Relaxed structures: PbCdI4

In PbCdI4, every Cd atom was replaced by Zn or Hg. Each began in the structure of PbCdI4, and the atoms and the lattice relaxed within its symmetry.

PbZnI4 (P3m1), held on the lattice of PbCdI4, relaxed in PBE+D3(BJ) (GPAW):
{"group": "P3m1", "cell": {"a": 4.365, "c": 13.952}, "sites": [["I", "1a", 0, 0, 0.3566], ["I", "1b", "1/3", "2/3", 0.8903], ["I", "1c", "2/3", "1/3", 0.1092], ["I", "1c", "2/3", "1/3", 0.644], ["Pb", "1b", "1/3", "2/3", 0.5003], ["Zn", "1a", 0, 0, 0.9996]]}
